C12H10I2CdN2O4 (P-1)

C12H10I2CdN2O4 was modelled from C12H10Cl2HgN2O4 (P-1) by replacing Hg by Cd, then replacing Cl by I.

We optimised the atoms and lattice with plane-wave HSE06+D3 in VASP, keeping the symmetry. For comparison we relaxed it with r2SCAN+D3(BJ) (our DFT code).

Computing times, on virtual CPUs of a shared AMD EPYC server
Method | k-points | One run
HSE06+D3 (VASP) | 3×2×1 | not given
r2SCAN+D3(BJ) (our DFT code) | 6×4×2 | 2.2 min on 1 CPU
MS2 (VASP) | 6×4×2 | not given
OFR2 (VASP) | 6×4×2 | not given
DD-RSH-CAM (VASP) | 4×2×1 | not given
One run is the wall time to compute the 31-atom cell from scratch, at fixed geometry with those k-points, plus any analysis of its bands, orbitals and charges, which differs between methods. One run of DD-RSH-CAM (VASP) leaves out the run for its permittivity. Semilocal runs correct the energies, forces and stresses of HSE06+D3 (VASP) for a coarse k-mesh, and a single run's time leaves them out.

An atom moved by 1.0 Å as the cell relaxed, so its bonds may not be those that it was built with. The cell's proportions changed by 41% as it relaxed. Spin-orbit coupling is left out of the properties listed below, though the crystal holds I. The formation energy's elemental references include diamond-cubic C and the I2 molecule. HSE06+D3 (VASP): In tests on layered crystals, this functional mostly had a layer's own lattice within 1%, but put the layers 2 to 3% too far apart. The HSE06+D3 k-mesh is coarse, which can put its gap about 0.1 eV off.

Method | Band gap (eV) | Formation energy (eV/atom) | Volume per atom (Å³) | Harmonic-mean hole mass (m_e)
HSE06+D3 | 2.57 | n/a | 12.93 | n/a
r2SCAN+D3(BJ) | 1.86 | −0.409 | 12.60 | 0.75

In HSE06+D3 the valence edge is mainly I p. The hybrid DD-RSH-CAM in the program VASP disagrees on the band gap, giving 4.19 eV. The machine-learned potential MACE-MPA-0+D3(BJ) has no result, as it relaxes the crystal to another structure.

At 0 K, rVV10 in our DFT code finds no imaginary vibration at the zone centre.

Triclinic, P-1 (No. 2), with a = 4.087 Å, b = 7.535 Å, c = 13.342 Å, α = 102.2°, β = 93.0°, γ = 91.3°
H 2i (0.416, 0.558, 0.3803), 2i (0.564, 0.356, 0.2175), 2i (0.751, 0.499, 0.0758), 2i (0.563, 0.017, 0.2648), 2i (0.982, 0.154, 0.0387)
C 2i (0.484, 0.614, 0.3156), 2i (0.568, 0.502, 0.2247), 2i (0.669, 0.581, 0.1462), 2i (0.331, 0.231, 0.8398), 2i (0.206, 0.131, 0.9145), 2i (0.433, 0.130, 0.7478)
N 2i (0.516, 0.205, 0.6710)
O 2i (0.793, 0.036, 0.1011), 2i (0.087, 0.233, 0.9956)
I 2i (0.015, 0.227, 0.4292)
Cd 1f (1/2, 0, 1/2)